Orthorhombic TaV2Ni6Hg3 from first principles

TaV2Ni6Hg3 was modelled from VNi2Zn (P4/mmm) by replacing 33.3% of the V by Ta in an ordered pattern, then replacing Zn by Hg.

How was it computed?
The DFT code relaxed the cell in r2SCAN, with the DFT code's soft PAW datasets, plane waves to 500 eV, Gaussian smearing of 0.1 eV. A copy was also relaxed with the hybrid HSE06 and PBEsol.

Computing times, on virtual CPUs of a shared AMD EPYC server
Method | k-points | One run
r2SCAN | 8×8×4 | 1.8 min on 1 CPU
PBEsol | 8×8×4 | 80 s on 1 CPU
r2SCAN+rVV10 | 8×8×4 | 1.8 min on 2 CPUs
HSE06 | 8×8×4 | 50 s on 12 CPUs
HISS+SOC | 8×8×4 | 7.2 min on 16 CPUs
PBEsol+DMFT (w2dynamics) | 8×6×8 | not given
One run is the wall time to compute the 12-atom cell from scratch, at fixed geometry with those k-points, plus any analysis of its bands, orbitals and charges, which differs between methods. DMFT's k-points and times are for primitive cells, which can have fewer atoms, and one run covers its bands and all the iterations of its loop.

The cell's proportions changed by 37% as it relaxed. The properties listed below are for a state with no moment on Ni. HSE06 tends to make a metal's bands too wide and its moments too large, so a GGA is often nearer to measurement. The density of states is a broadened average over interpolated bands, and can be 20% or more from the value at the Fermi level itself.

Where are the atoms?
The crystal is orthorhombic, Cmmm (No. 65), with a = 4.305 Å, b = 12.902 Å, c = 6.062 Å. Its sites are Ta 2a (0, 0, 0); V 4i (0, 0.3329, 0); Ni 4l (0, 1/2, 0.210), 8n (0, 0.1729, 0.205); Hg 2d (0, 0, 1/2), 4j (0, 0.3347, 1/2).

What is known of its stability?
At 0 K, PBEsol finds no imaginary vibration at the zone centre.

What does the calculation predict?
Property | Method and value
Formation energy (eV/atom) | r2SCAN gives 0.006, HSE06 gives −0.007, PBEsol gives −0.052
Volume per atom (Å³) | r2SCAN gives 14.03, HSE06 gives 13.99, PBEsol gives 13.79
Bulk modulus (GPa) | r2SCAN gives 162, HSE06 gives 160, PBEsol gives 170
Density of states within 0.4 eV of E_F (states/eV per atom) | r2SCAN gives 0.80, HSE06 gives 0.42, PBEsol gives 0.95
Shear modulus (GPa) | r2SCAN gives 56, HSE06 gives 60, PBEsol gives 55

It has no band gap in r2SCAN, and the states at the Fermi level are mainly Ni d and V d. It has none in HSE06 or HISS+SOC either. Dynamical mean-field theory (PBEsol+DMFT in w2dynamics; U = 8.5 eV and J = 0.93 eV on Ni d; U = 4.9 eV and J = 0.64 eV on V d) describes the paramagnet at 600 K. Such results depend on U and J. The paramagnet is a Fermi liquid. It has a mass enhancement of 1.4 and no large unscreened d moment.